Relaxed structures: Cd3S2Se

In Cd3S2Se, a fraction x of the Se atoms was replaced by Te. Every composition used one cell of 12 atoms with 2 of these sites, and the atoms and the lattice relaxed.

Cd3S2Se (Cmc21), relaxed in r2SCAN+SOC (our DFT code):
{"group": "Cmc2_1", "cell": {"a": 12.665, "b": 7.307, "c": 6.866}, "sites": [["Cd", "4a", 0, 0.1769, 0.9999], ["Cd", "8b", 0.1717, 0.3383, 0.516], ["S", "8b", 0.1684, 0.335, 0.8875], ["Se", "4a", 0, 0.17, 0.3869]]}

Cd3S2Se (Cmc21), relaxed in r2SCAN-L (VASP):
{"group": "Cmc2_1", "cell": {"a": 12.706, "b": 7.33, "c": 6.887}, "sites": [["Cd", "4a", 0, 0.1775, 0.0001], ["Cd", "8b", 0.172, 0.3383, 0.516], ["S", "8b", 0.1684, 0.3351, 0.8873], ["Se", "4a", 0, 0.1699, 0.387]]}

Cd6S4TeSe (Cm), relaxed in r2SCAN+SOC (our DFT code):
{"group": "Cm", "cell": {"a": 7.383, "b": 12.808, "c": 6.949, "beta": 90.0}, "sites": [["Cd", "2a", 0.1773, 0, 0.9784], ["Cd", "2a", 0.3066, 0.5, 0.5057], ["Cd", "4b", 0.162, 0.3283, 0.0187], ["Cd", "4b", 0.346, 0.1797, 0.5217], ["S", "4b", 0.165, 0.3315, 0.3867], ["S", "4b", 0.3375, 0.1709, 0.8884], ["Se", "2a", 0.3253, 0.5, 0.8877], ["Te", "2a", 0.1697, 0, 0.385]]}

Cd6S4TeSe (Cm), relaxed in r2SCAN-L (VASP):
{"group": "Cm", "cell": {"a": 7.405, "b": 12.851, "c": 6.971, "beta": 90.0}, "sites": [["Cd", "2a", 0.1774, 0, 0.9766], ["Cd", "2a", 0.307, 0.5, 0.5052], ["Cd", "4b", 0.1616, 0.3282, 0.0195], ["Cd", "4b", 0.3462, 0.1794, 0.5219], ["S", "4b", 0.1653, 0.3314, 0.3871], ["S", "4b", 0.3373, 0.1711, 0.8886], ["Se", "2a", 0.3248, 0.5, 0.8878], ["Te", "2a", 0.1701, 0, 0.3839]]}

Cd3S2Te (Cmc21), relaxed in r2SCAN-L (VASP):
{"group": "Cmc2_1", "cell": {"a": 12.999, "b": 7.471, "c": 7.052}, "sites": [["Cd", "4a", 0, 0.1934, 0.984], ["Cd", "8b", 0.1796, 0.3459, 0.5243], ["S", "8b", 0.1711, 0.3369, 0.8876], ["Te", "4a", 0, 0.175, 0.3859]]}
